Computed properties of BaCu2In (R-3m)

BaCu2In was derived from BaPt2In (R-3m) by replacing Pt by Cu.

How was it computed?
We optimised the atoms and lattice with plane-wave r2SCAN, keeping the symmetry. For comparison we relaxed it with PBEsol.

Computing times, on virtual CPUs of a shared AMD EPYC server
Method | k-points | One run
r2SCAN | 9×9×9 | 45 s on 1 CPU
PBEsol | 9×9×9 | 37 s on 1 CPU
r2SCAN+rVV10 | 9×9×9 | 26 s on 1 CPU
HSE06 | 7×7×7 | 33 s on 4 CPUs
HSEsol+SOC | 7×7×7 | 1.8 min on 12 CPUs
One run is the wall time to compute the 4-atom cell from scratch, at fixed geometry with those k-points, plus any analysis of its bands, orbitals and charges, which differs between methods.

The plasma energy is the unscreened one, from the bands' slopes on the Fermi surface, which was sampled on a fine grid of its own, and not on the k-mesh. It is not the plasmon's energy, which is shifted by transitions between bands. Among metals that have been measured, Drude fits to optical data mostly come within 10% of such values for simple and noble metals. They are up to about 40% lower for transition metals and their compounds, and lower still for strongly correlated ones. The mean over directions is a root mean square, and can be far from the value in any one direction: here the values in the basal plane and along c differ by a factor of up to 2.9. The resistivity is only the part that phonons cause in a perfect, ordered crystal, by the Boltzmann equation with harmonic phonons and no thermal expansion. In tests, half of 74 compounds measured 1.1 to 2 times r2SCAN's value, or 1.2 to 2.1 times PBEsol's, in part from their defects. A quarter measured more, carbides often several times as much, and a few about a third less than was computed. The mean over directions is the inverse of the mean conductivity, and is near a polycrystal's value.

Where are the atoms?
data_BaCu2In
_symmetry_space_group_name_H-M 'R-3m'
_symmetry_Int_Tables_number 166
_cell_length_a 4.514
_cell_length_b 4.514
_cell_length_c 17.108
_cell_angle_alpha 90
_cell_angle_beta 90
_cell_angle_gamma 120
loop_
_atom_site_label
_atom_site_fract_x
_atom_site_fract_y
_atom_site_fract_z
In1 0 0 0.5
Ba1 0 0 0
Cu1 0 0 0.1861

What does the calculation predict?
Method | Formation energy (eV/atom) | Volume per atom (Å³) | Resistivity from phonons at 300 K (mean over directions), in μΩ cm | Drude plasma energy (mean over directions), in eV
r2SCAN | −0.202 | 25.15 | n/a | 4.99
PBEsol | −0.148 | 24.23 | 26.8 | 4.92

It has no band gap in r2SCAN. It has none in HSE06 or HSEsol+SOC either.

What is known of its stability?
At 0 K, r2SCAN finds an imaginary vibration in a supercell of 108 atoms, which may only come from too few k-points, though PBEsol finds no imaginary vibration in a supercell of 108 atoms.